Relaxed structures: Na2ScSbSe4

In Na2ScSbSe4, a fraction x of the Se atoms was replaced by S. Every composition used one cell of 8 atoms with 4 of these sites, and the atoms and the lattice relaxed.

Na2ScSbSe4 (P2/m), relaxed in WC (GPAW):
{"group": "P2/m", "cell": {"a": 6.99, "b": 3.986, "c": 7.262, "beta": 108.3}, "sites": [["Na", "1a", 0, 0, 0], ["Na", "1e", 0.5, 0.5, 0], ["Sb", "1g", 0.5, 0, 0.5], ["Sc", "1f", 0, 0.5, 0.5], ["Se", "2m", 0.2292, 0, 0.7191], ["Se", "2n", 0.244, 0.5, 0.2733]]}

Na2ScSbSe4 (P2/m), relaxed in SG4 (VASP):
{"group": "P2/m", "cell": {"a": 6.974, "b": 3.974, "c": 7.254, "beta": 108.25}, "sites": [["Na", "1a", 0, 0, 0], ["Na", "1e", 0.5, 0.5, 0], ["Sb", "1g", 0.5, 0, 0.5], ["Sc", "1f", 0, 0.5, 0.5], ["Se", "2m", 0.23, 0, 0.7193], ["Se", "2n", 0.2448, 0.5, 0.2734]]}

Na2ScSbSe4 (P2/m), relaxed in vdW-DF (SIESTA):
{"group": "P2/m", "cell": {"a": 7.207, "b": 4.117, "c": 7.45, "beta": 108.51}, "sites": [["Na", "1a", 0, 0, 0], ["Na", "1e", 0.5, 0.5, 0], ["Sb", "1g", 0.5, 0, 0.5], ["Sc", "1f", 0, 0.5, 0.5], ["Se", "2m", 0.2266, 0, 0.7211], ["Se", "2n", 0.2389, 0.5, 0.2697]]}

Na2ScSbSe2S2 (P2/m), relaxed in WC (GPAW):
{"group": "P2/m", "cell": {"a": 6.854, "b": 3.911, "c": 7.126, "beta": 108.9}, "sites": [["Na", "1a", 0, 0, 0], ["Na", "1e", 0.5, 0.5, 0], ["S", "2n", 0.2436, 0.5, 0.2857], ["Sb", "1g", 0.5, 0, 0.5], ["Sc", "1f", 0, 0.5, 0.5], ["Se", "2m", 0.2334, 0, 0.7278]]}

Na2ScSbSe2S2 (P2/m), relaxed in SG4 (VASP):
{"group": "P2/m", "cell": {"a": 6.839, "b": 3.9, "c": 7.116, "beta": 108.81}, "sites": [["Na", "1a", 0, 0, 0], ["Na", "1e", 0.5, 0.5, 0], ["S", "2n", 0.2447, 0.5, 0.286], ["Sb", "1g", 0.5, 0, 0.5], ["Sc", "1f", 0, 0.5, 0.5], ["Se", "2m", 0.234, 0, 0.7281]]}

Na2ScSbSe2S2 (P2/m), relaxed in r2SCAN (GPAW):
{"group": "P2/m", "cell": {"a": 6.905, "b": 3.944, "c": 7.143, "beta": 108.96}, "sites": [["Na", "1a", 0, 0, 0], ["Na", "1e", 0.5, 0.5, 0], ["S", "2n", 0.244, 0.5, 0.2841], ["Sb", "1g", 0.5, 0, 0.5], ["Sc", "1f", 0, 0.5, 0.5], ["Se", "2m", 0.234, 0, 0.7291]]}

Na2ScSbSe2S2 (P2/m), relaxed in vdW-DF (SIESTA):
{"group": "P2/m", "cell": {"a": 7.056, "b": 4.034, "c": 7.31, "beta": 109.19}, "sites": [["Na", "1a", 0, 0, 0], ["Na", "1e", 0.5, 0.5, 0], ["S", "2n", 0.2379, 0.5, 0.2829], ["Sb", "1g", 0.5, 0, 0.5], ["Sc", "1f", 0, 0.5, 0.5], ["Se", "2m", 0.2313, 0, 0.73]]}

Na2ScSbS4 (P2/m), relaxed in WC (GPAW):
{"group": "P2/m", "cell": {"a": 6.713, "b": 3.823, "c": 6.928, "beta": 108.38}, "sites": [["Na", "1a", 0, 0, 0], ["Na", "1e", 0.5, 0.5, 0], ["S", "2m", 0.2282, 0, 0.7169], ["S", "2n", 0.2439, 0.5, 0.2751], ["Sb", "1g", 0.5, 0, 0.5], ["Sc", "1f", 0, 0.5, 0.5]]}

Na2ScSbS4 (P2/m), relaxed in SG4 (VASP):
{"group": "P2/m", "cell": {"a": 6.698, "b": 3.813, "c": 6.918, "beta": 108.34}, "sites": [["Na", "1a", 0, 0, 0], ["Na", "1e", 0.5, 0.5, 0], ["S", "2m", 0.229, 0, 0.717], ["S", "2n", 0.2447, 0.5, 0.2752], ["Sb", "1g", 0.5, 0, 0.5], ["Sc", "1f", 0, 0.5, 0.5]]}
